Mn6CoNi (P-6m2)

Mn6CoNi was modelled from Mn3Co (P-6m2) by making a 1 + 1 superlattice of Co and Ni (0001) planes.

How was it computed?
Structure relaxed by PBEsol in the program VASP. Relaxed separately: the machine-learned potential MACE-MPA-0.

Computing times, on virtual CPUs of a shared Intel Xeon server
Method | k-points | One run
PBEsol (VASP) | 17×17×2 | not given
RPA@r2SCAN (VASP) | n/a | not given
MACE-MPA-0 | n/a | under 1 s on 1 CPU
PBEsol+DMFT (w2dynamics) | 16×16×2 | 16 min on 16 CPUs
One run is the wall time to compute the 8-atom cell from scratch, at fixed geometry with those k-points, plus any analysis of its bands, orbitals and charges, which differs between methods. The RPA's time for a cell covers about twenty starts of its program, on the primitive cell and several k-meshes, which count as one run. DMFT's k-points and times are for primitive cells, which can have fewer atoms, and one run covers its bands and all the iterations of its loop.

The formation energy's elemental references include antiferromagnetic fcc Mn. The density of states is a broadened average over interpolated bands, and can be 20% or more from the value at the Fermi level itself. The spins were started parallel, and another order may lie lower.

Where are the atoms?
The crystal is hexagonal (P-6m2). Its primitive cell in fractional coordinates:
a, b, c = 2.446, 2.446, 15.793 Å; α, β, γ = 90°, 90°, 120°
Mn 0 0 0.9996
Mn 0 0 0.5004
Mn 0.3333 0.6667 0.1221
Mn 0.3333 0.6667 0.6271
Mn 0.3333 0.6667 0.3779
Mn 0.3333 0.6667 0.8729
Ni 0 0 0.25
Co 0 0 0.75

What is known of its stability?
At 0 K, MACE-MPA-0 finds no imaginary vibration at the zone centre. The RPA's numerical error is about 5 meV per atom in a crystal with a clear gap and 15 in one without, or at times three times that, so it doesn't resolve smaller differences. Its formation energies count from magnetic elements whose own energies can be 0.1 to 0.2 eV per atom off. In RPA@r2SCAN (VASP), at the PBEsol geometry and so with some strain energy, this crystal's formation energy from the elements is 0.057 eV/atom.

What does the calculation predict?
Property | PBEsol | MACE-MPA-0
Formation energy (eV/atom) | −0.028 | −0.021
Spin moment per atom (μB) | 0.04 | n/a
Volume per atom (Å³) | 10.23 | 10.90
Bulk modulus (GPa) | n/a | 182
Density of states within 0.4 eV of E_F (states/eV per atom) | 1.36 | n/a

It has no band gap in PBEsol, and the states at the Fermi level are mainly Mn d. The force field MEAM disagrees on the volume per atom, giving 12.04 Å³. The hybrid HSE06 in the program VASP has no result, as it failed a test of convergence. Dynamical mean-field theory (PBEsol+DMFT in w2dynamics; U = 7.3 eV and J = 0.88 eV on Co d; U = 6 eV and J = 0.76 eV on Mn d; U = 8.5 eV and J = 0.93 eV on Ni d) describes the paramagnet at 600 K. Such results depend on U and J. The paramagnet is a Fermi liquid. It has a mass enhancement of 1.6 and no large unscreened d moment.